Relaxed structures: CrAsTe

Films of CrAsTe with (100) faces were cut to different thicknesses. Each has the bulk's composition, and bare surfaces. Indices refer to the conventional cell of the ordered crystal (Pca21). The in-plane lattice was held at the bulk's, and all atoms relaxed.

CrAsTe (Pca21), spin-polarized, relaxed in PBEsol:
{"group": "Pca2_1", "cell": {"a": 6.281, "b": 6.277, "c": 6.286}, "sites": [["As", "4a", 0.1255, 0.1207, 0.3687], ["Cr", "4a", 0.0135, 0.2306, 0], ["Te", "4a", 0.1163, 0.6372, 0.1113]]}

CrAsTe (Pca21), spin-polarized, relaxed in r2SCAN:
{"group": "Pca2_1", "cell": {"a": 6.395, "b": 6.403, "c": 6.397}, "sites": [["As", "4a", 0.1221, 0.1236, 0.372], ["Cr", "4a", 0.0135, 0.2297, 0.9997], ["Te", "4a", 0.1136, 0.6401, 0.1084]]}

The (100) surface of CrAsTe (Pca21), 6.3 Å film, spin-polarized, relaxed in HSE06:
12
Lattice="6.3892 0 0 0 6.3831 0 0 0 17.7159" pbc="T T F"
Te 2.362 3.923 6.51
As 5.722 5.454 6.646
Cr 4.819 3.311 7.493
Cr 1.46 6.304 7.537
Te 4.045 0.722 7.714
As 0.761 2.372 7.869
As 0.761 5.563 9.847
Te 4.045 3.914 10.002
Cr 4.819 0.119 10.223
Cr 1.46 3.113 10.179
As 5.722 2.262 11.07
Te 2.362 0.732 11.206

The (100) surface of CrAsTe (Pca21), 6.3 Å film, spin-polarized, relaxed in PBEsol:
12
Lattice="6.2774 0 0 0 6.2861 0 0 0 17.7159" pbc="T T F"
Te 2.358 3.919 6.557
As 5.668 5.299 6.754
Cr 4.715 3.26 7.597
Cr 1.426 6.213 7.588
Te 3.933 0.745 7.677
As 0.731 2.315 7.904
As 0.731 5.458 9.811
Te 3.933 3.888 10.039
Cr 4.715 0.117 10.119
Cr 1.426 3.07 10.128
As 5.668 2.156 10.962
Te 2.358 0.776 11.159

The (100) surface of CrAsTe (Pca21), 6.3 Å film, spin-polarized, relaxed in r2SCAN:
12
Lattice="6.4024 0 0 0 6.397 0 0 0 17.7159" pbc="T T F"
Te 2.379 3.945 6.503
As 5.744 5.451 6.658
Cr 4.829 3.323 7.512
Cr 1.446 6.313 7.553
Te 4.042 0.728 7.697
As 0.767 2.376 7.873
As 0.767 5.574 9.843
Te 4.042 3.927 10.018
Cr 4.829 0.124 10.204
Cr 1.446 3.114 10.163
As 5.744 2.252 11.058
Te 2.379 0.747 11.213

The (100) surface of CrAsTe (Pca21), 9.4 Å film, spin-polarized, relaxed in HSE06:
18
Lattice="6.3892 0 0 0 6.3831 0 0 0 20.8563" pbc="T T F"
Te 2.443 3.897 6.446
As 5.829 5.464 6.578
Cr 4.964 3.264 7.346
Cr 1.576 6.337 7.461
Te 4.187 0.681 7.835
As 0.917 2.415 7.983
As 0.752 5.555 9.673
Te 4.078 3.901 9.761
Cr 1.495 3.211 10.362
Cr 4.895 0.02 10.494
Te 2.311 0.709 11.095
As 5.637 2.364 11.183
As 5.472 5.607 12.873
Te 2.202 3.873 13.021
Cr 4.813 3.145 13.395
Cr 1.425 0.073 13.51
As 0.56 2.272 14.278
Te 3.946 0.706 14.411

The (100) surface of CrAsTe (Pca21), 9.4 Å film, spin-polarized, relaxed in PBEsol:
18
Lattice="6.2774 0 0 0 6.2861 0 0 0 20.8563" pbc="T T F"
Te 2.46 3.892 6.514
As 5.801 5.322 6.689
Cr 4.888 3.207 7.418
Cr 1.573 6.256 7.525
Te 4.114 0.695 7.882
As 0.9 2.355 8.021
As 0.717 5.45 9.64
Te 3.981 3.859 9.765
Cr 1.464 3.163 10.357
Cr 4.814 0.019 10.499
Te 2.296 0.716 11.091
As 5.56 2.307 11.216
As 5.377 5.498 12.836
Te 2.163 3.838 12.974
Cr 4.705 3.113 13.332
Cr 1.39 0.064 13.439
As 0.477 2.179 14.167
Te 3.817 0.749 14.342

The (100) surface of CrAsTe (Pca21), 9.4 Å film, spin-polarized, relaxed in r2SCAN:
18
Lattice="6.4024 0 0 0 6.397 0 0 0 20.8563" pbc="T T F"
Te 2.454 3.918 6.44
As 5.846 5.461 6.593
Cr 4.968 3.277 7.351
Cr 1.557 6.346 7.47
Te 4.175 0.691 7.809
As 0.905 2.413 7.964
As 0.757 5.567 9.67
Te 4.077 3.914 9.759
Cr 1.488 3.216 10.354
Cr 4.915 0.017 10.502
Te 2.326 0.716 11.097
As 5.645 2.369 11.186
As 5.497 5.611 12.892
Te 2.228 3.889 13.047
Cr 4.845 3.147 13.386
Cr 1.435 0.078 13.505
As 0.556 2.262 14.263
Te 3.949 0.719 14.416

The (100) surface of CrAsTe (Pca21), 12.6 Å film, spin-polarized, relaxed in HSE06:
24
Lattice="6.3892 0 0 0 6.3831 0 0 0 23.9967" pbc="T T F"
Te 2.387 3.883 6.417
As 5.763 5.46 6.554
Cr 4.904 3.256 7.312
Cr 1.518 6.323 7.428
Te 4.13 0.677 7.823
As 0.851 2.393 7.938
Te 4.024 3.903 9.729
As 0.707 5.559 9.655
Cr 1.424 3.186 10.309
Cr 4.845 0.045 10.457
Te 2.237 0.701 11.122
As 5.544 2.405 11.202
As 5.544 5.596 12.795
Te 2.237 3.893 12.875
Cr 4.845 3.236 13.54
Cr 1.424 6.377 13.688
Te 4.024 0.711 14.267
As 0.707 2.367 14.342
As 0.851 5.585 16.059
Te 4.13 3.868 16.174
Cr 1.518 3.131 16.569
Cr 4.904 0.065 16.685
As 5.763 2.269 17.442
Te 2.387 0.692 17.579

The (100) surface of CrAsTe (Pca21), 12.6 Å film, spin-polarized, relaxed in PBEsol:
24
Lattice="6.2774 0 0 0 6.2861 0 0 0 23.9967" pbc="T T F"
Te 2.381 3.869 6.504
As 5.711 5.318 6.687
Cr 4.814 3.191 7.397
Cr 1.493 6.236 7.508
Te 4.03 0.686 7.892
As 0.822 2.33 8.013
As 0.671 5.459 9.655
Te 3.924 3.864 9.752
Cr 1.388 3.142 10.331
Cr 4.756 0.053 10.484
Te 2.212 0.718 11.161
As 5.463 2.351 11.242
Te 2.212 3.861 12.836
As 5.463 5.494 12.754
Cr 4.756 3.196 13.512
Cr 1.388 6.285 13.666
Te 3.924 0.721 14.244
As 0.671 2.316 14.342
As 0.822 5.473 15.983
Te 4.03 3.829 16.104
Cr 1.493 3.093 16.489
Cr 4.814 0.048 16.6
As 5.711 2.175 17.309
Te 2.381 0.726 17.493

The (100) surface of CrAsTe (Pca21), 12.6 Å film, spin-polarized, relaxed in r2SCAN:
24
Lattice="6.4024 0 0 0 6.397 0 0 0 23.9967" pbc="T T F"
Te 2.401 3.901 6.406
As 5.783 5.457 6.562
Cr 4.913 3.266 7.312
Cr 1.502 6.331 7.431
Te 4.12 0.684 7.795
As 0.845 2.39 7.92
As 0.717 5.572 9.647
Te 4.03 3.915 9.724
Cr 1.422 3.192 10.295
Cr 4.868 0.047 10.455
Te 2.252 0.709 11.127
As 5.562 2.408 11.199
As 5.562 5.607 12.798
Te 2.252 3.908 12.869
Cr 4.868 3.245 13.541
Cr 1.422 6.39 13.701
Te 4.03 0.716 14.273
As 0.717 2.374 14.35
As 0.845 5.589 16.077
Te 4.12 3.882 16.201
Cr 1.502 3.132 16.566
Cr 4.913 0.067 16.685
As 5.783 2.259 17.435
Te 2.401 0.703 17.591
